Relaxed structures: K2MnCl4Br2

A uniaxial stress strained K2MnCl4Br2 along [001]. Positive strain is tensile. The atoms and the rest of the lattice relaxed, so that the only stress is the imposed one.

K2MnCl4Br2 (I4/mmm), spin-polarized, relaxed in N12 (VASP):
{"group": "I4/mmm", "cell": {"a": 7.029, "c": 9.993}, "sites": [["Br", "4e", 0, 0, 0.2429], ["Cl", "8h", 0.2254, 0.2254, 0], ["K", "4d", 0, 0.5, 0.25], ["Mn", "2a", 0, 0, 0]]}

K2MnCl4Br2 (I4/mmm), -1.2% uniaxial strain along [001], spin-polarized, relaxed in PBEsol (VASP):
{"group": "I4/mmm", "cell": {"a": 6.945, "c": 9.695}, "sites": [["Br", "4e", 0, 0, 0.2507], ["Cl", "8h", 0.2293, 0.2293, 0], ["K", "4d", 0, 0.5, 0.25], ["Mn", "2a", 0, 0, 0]]}

K2MnCl4Br2 (I4/mmm), +1.2% uniaxial strain along [001], spin-polarized, relaxed in PBEsol (VASP):
{"group": "I4/mmm", "cell": {"a": 6.887, "c": 9.931}, "sites": [["Br", "4e", 0, 0, 0.2455], ["Cl", "8h", 0.231, 0.231, 0], ["K", "4d", 0, 0.5, 0.25], ["Mn", "2a", 0, 0, 0]]}

K2MnCl4Br2 (I4/mmm), +2.4% uniaxial strain along [001], spin-polarized, relaxed in PBEsol (VASP):
{"group": "I4/mmm", "cell": {"a": 6.863, "c": 10.049}, "sites": [["Br", "4e", 0, 0, 0.2431], ["Cl", "8h", 0.2317, 0.2317, 0], ["K", "4d", 0, 0.5, 0.25], ["Mn", "2a", 0, 0, 0]]}

K2MnCl4Br2 (I4/mmm), +2.4% uniaxial strain along [001], spin-polarized, relaxed in N12 (VASP):
{"group": "I4/mmm", "cell": {"a": 6.984, "c": 10.23}, "sites": [["Br", "4e", 0, 0, 0.2383], ["Cl", "8h", 0.2265, 0.2265, 0], ["K", "4d", 0, 0.5, 0.25], ["Mn", "2a", 0, 0, 0]]}

K2MnCl4Br2 (I4/mmm), +2.4% uniaxial strain along [001], other dimensions held, spin-polarized, relaxed in PBEsol (VASP):
{"group": "I4/mmm", "cell": {"a": 6.914, "c": 10.049}, "sites": [["Br", "4e", 0, 0, 0.2432], ["Cl", "8h", 0.2302, 0.2302, 0], ["K", "4d", 0, 0.5, 0.25], ["Mn", "2a", 0, 0, 0]]}
